Monoclinic Y4Cu4Se3STe4 from first principles

This crystal was modelled from YAgSeTe (R-3m) by replacing 25% of the Se by S in an ordered pattern, then replacing Ag by Cu.

Method
Structure relaxed by HSE06 in a DFT program. Also run on that structure: r2SCAN+SOC. Relaxed separately: r2SCAN.

Computing times, on virtual CPUs of a shared AMD EPYC server
Method | k-points | One run
HSE06 | 6×4×2 | 1.9 min on 6 CPUs
r2SCAN | 6×4×2 | 1.7 min on 2 CPUs
r2SCAN+SOC | 6×4×2 | 91 s on 8 CPUs
DD-PBE0 | 3×2×1 | 52 s on 2 CPUs
One run is the wall time to compute the 16-atom cell from scratch, at fixed geometry with those k-points, plus any analysis of its bands, orbitals and charges, which differs between methods. One run of DD-PBE0 leaves out the run for its permittivity.

The formation energy's elemental references include the S8 molecule.

Structure
The crystal is monoclinic (Pm). Its primitive cell in POSCAR format:
Y4Cu4Se3STe4
1.0
0 -4.2567 0
-1.6186 0 -7.1896
14.1399 0 -0.6206
S Se Y Cu Te
1 3 4 4 4
Direct
0 0.7117 0.1446
0.5 0.2078 0.131
0.5 0.7913 0.8682
0 0.2935 0.8685
0.5 0.0954 0.7784
0 0.5947 0.7767
0 0.4088 0.2207
0.5 0.8992 0.2187
0 0.8141 0.4412
0.5 0.3103 0.4404
0.5 0.6877 0.5594
0 0.1867 0.5555
0 0.8798 0.6302
0.5 0.3768 0.6295
0.5 0.6215 0.37
0 0.1207 0.3669

Stability
At 0 K, PBEsol in a DFT program finds no imaginary vibration at the zone centre.

Properties
Property | Method and value
Band gap (eV) | HSE06 gives 1.98, r2SCAN gives 1.33, r2SCAN+SOC gives 1.29
Formation energy (eV/atom) | HSE06 gives −1.285, r2SCAN gives −1.230
Volume per atom (Å³) | HSE06 gives 27.31, r2SCAN gives 26.37
Harmonic-mean electron mass (m_e) | r2SCAN gives 0.675
Harmonic-mean hole mass (m_e) | HSE06 gives 0.35, r2SCAN gives 0.39, r2SCAN+SOC gives 0.33